Relaxed structures: GaN

A uniaxial stress strained GaN along [0001]. Positive strain is tensile. The atoms and the rest of the lattice relaxed, so that the only stress is the imposed one.

GaN (P63mc), +1% uniaxial strain along [0001], relaxed in PBEsol (VASP):
{"group": "P6_3mc", "cell": {"a": 3.176, "c": 5.235}, "sites": [["Ga", "2b", "1/3", "2/3", 0.0001], ["N", "2b", "1/3", "2/3", 0.3749]]}

GaN (P63mc), +2% uniaxial strain along [0001], relaxed in PBEsol (VASP):
{"group": "P6_3mc", "cell": {"a": 3.17, "c": 5.287}, "sites": [["Ga", "2b", "1/3", "2/3", 0.0009], ["N", "2b", "1/3", "2/3", 0.3741]]}

GaN (P63mc), +2% uniaxial strain along [0001], other dimensions held, relaxed in PBEsol (VASP):
{"group": "P6_3mc", "cell": {"a": 3.181, "c": 5.287}, "sites": [["Ga", "2b", "1/3", "2/3", 0.0006], ["N", "2b", "1/3", "2/3", 0.3744]]}
